Relaxed structures: In2Ga2S3Se

In In2Ga2S3Se, every In atom was replaced by Li or Ag. Each began in the structure of In2Ga2S3Se, and the atoms and the lattice relaxed within its symmetry.

In2Ga2S3Se (R3m), relaxed in BEEF-vdW (VASP):
{"group": "R3m", "cell": {"a": 3.859, "c": 51.037}, "sites": [["Ga", "3a", 0, 0, 0.4774], ["Ga", "3a", 0, 0, 0.5261], ["In", "3a", 0, 0, 0.027], ["In", "3a", 0, 0, 0.9712], ["S", "3a", 0, 0, 0.3844], ["S", "3a", 0, 0, 0.6139], ["S", "3a", 0, 0, 0.8787], ["Se", "3a", 0, 0, 0.1213]]}

Li2Ga2S3Se (R3m), unstable to distortion according to a learned potential, relaxed in rVV10 (our DFT code):
{"group": "R3m", "cell": {"a": 3.666, "c": 42.585}, "sites": [["Ga", "3a", 0, 0, 0.4735], ["Ga", "3a", 0, 0, 0.5317], ["Li", "3a", 0, 0, 0.0147], ["Li", "3a", 0, 0, 0.9505], ["S", "3a", 0, 0, 0.3837], ["S", "3a", 0, 0, 0.6438], ["S", "3a", 0, 0, 0.8912], ["Se", "3a", 0, 0, 0.1108]]}

Li2Ga2S3Se (R3m), unstable to distortion according to a learned potential, relaxed in BEEF-vdW (VASP):
{"group": "R3m", "cell": {"a": 3.642, "c": 44.794}, "sites": [["Ga", "3a", 0, 0, 0.4672], ["Ga", "3a", 0, 0, 0.5227], ["Li", "3a", 0, 0, 0.0515], ["Li", "3a", 0, 0, 0.9887], ["S", "3a", 0, 0, 0.1088], ["S", "3a", 0, 0, 0.3593], ["S", "3a", 0, 0, 0.6184], ["Se", "3a", 0, 0, 0.8835]]}

Ag2Ga2S3Se (R3m), unstable to distortion according to a learned potential, relaxed in rVV10 (our DFT code):
{"group": "R3m", "cell": {"a": 3.926, "c": 44.222}, "sites": [["Ag", "3a", 0, 0, 0.0315], ["Ag", "3a", 0, 0, 0.9663], ["Ga", "3a", 0, 0, 0.474], ["Ga", "3a", 0, 0, 0.5302], ["S", "3a", 0, 0, 0.3811], ["S", "3a", 0, 0, 0.6172], ["S", "3a", 0, 0, 0.8843], ["Se", "3a", 0, 0, 0.1155]]}

Ag2Ga2S3Se (R3m), unstable to distortion according to a learned potential, relaxed in BEEF-vdW (VASP):
{"group": "R3m", "cell": {"a": 3.923, "c": 47.236}, "sites": [["Ag", "3a", 0, 0, 0.0314], ["Ag", "3a", 0, 0, 0.9676], ["Ga", "3a", 0, 0, 0.4751], ["Ga", "3a", 0, 0, 0.5278], ["S", "3a", 0, 0, 0.38], ["S", "3a", 0, 0, 0.6191], ["S", "3a", 0, 0, 0.8809], ["Se", "3a", 0, 0, 0.1181]]}

Ag2Ga2S3Se (R3m), held on the lattice of In2Ga2S3Se, relaxed in r2SCAN+D3(BJ) (our DFT code):
{"group": "R3m", "cell": {"a": 3.774, "c": 48.149}, "sites": [["Ag", "3a", 0, 0, 0.0306], ["Ag", "3a", 0, 0, 0.9705], ["Ga", "3a", 0, 0, 0.4732], ["Ga", "3a", 0, 0, 0.524], ["S", "3a", 0, 0, 0.1197], ["S", "3a", 0, 0, 0.381], ["S", "3a", 0, 0, 0.62], ["Se", "3a", 0, 0, 0.8811]]}

Ag2Ga2S3Se (R3m), held on the lattice of In2Ga2S3Se, relaxed in rVV10 (our DFT code):
{"group": "R3m", "cell": {"a": 3.856, "c": 47.99}, "sites": [["Ag", "3a", 0, 0, 0.0302], ["Ag", "3a", 0, 0, 0.9686], ["Ga", "3a", 0, 0, 0.4755], ["Ga", "3a", 0, 0, 0.5275], ["S", "3a", 0, 0, 0.3811], ["S", "3a", 0, 0, 0.6178], ["S", "3a", 0, 0, 0.8815], ["Se", "3a", 0, 0, 0.1177]]}

Ag2Ga2S3Se (R3m), held on the lattice of In2Ga2S3Se, relaxed in BEEF-vdW (VASP):
{"group": "R3m", "cell": {"a": 3.859, "c": 51.04}, "sites": [["Ag", "3a", 0, 0, 0.0292], ["Ag", "3a", 0, 0, 0.9691], ["Ga", "3a", 0, 0, 0.4772], ["Ga", "3a", 0, 0, 0.5261], ["S", "3a", 0, 0, 0.3787], ["S", "3a", 0, 0, 0.6197], ["S", "3a", 0, 0, 0.8786], ["Se", "3a", 0, 0, 0.1212]]}
